Relaxed structures: WMoS2Te2

Hydrostatic pressure was applied to WMoS2Te2. The atoms and the lattice relaxed at each pressure.

WMoS2Te2 (P3m1), at 2 GPa, relaxed in rev-vdW-DF2 (VASP):
{"group": "P3m1", "cell": {"a": 3.325, "c": 12.933}, "sites": [["Mo", "1a", 0, 0, 0.2753], ["S", "1a", 0, 0, 0.6094], ["S", "1c", "2/3", "1/3", 0.3899], ["Te", "1a", 0, 0, 0.8733], ["Te", "1c", "2/3", "1/3", 0.1274], ["W", "1c", "2/3", "1/3", 0.7247]]}

WMoS2Te2 (P3m1), at 4 GPa, relaxed in rev-vdW-DF2 (VASP):
{"group": "P3m1", "cell": {"a": 3.304, "c": 12.717}, "sites": [["Mo", "1a", 0, 0, 0.2754], ["S", "1a", 0, 0, 0.607], ["S", "1c", "2/3", "1/3", 0.3922], ["Te", "1a", 0, 0, 0.8759], ["Te", "1c", "2/3", "1/3", 0.1249], ["W", "1c", "2/3", "1/3", 0.7246]]}

WMoS2Te2 (P3m1), at 6 GPa, relaxed in rev-vdW-DF2 (VASP):
{"group": "P3m1", "cell": {"a": 3.284, "c": 12.554}, "sites": [["Mo", "1a", 0, 0, 0.2758], ["S", "1a", 0, 0, 0.605], ["S", "1c", "2/3", "1/3", 0.3941], ["Te", "1a", 0, 0, 0.8778], ["Te", "1c", "2/3", "1/3", 0.1231], ["W", "1c", "2/3", "1/3", 0.7242]]}
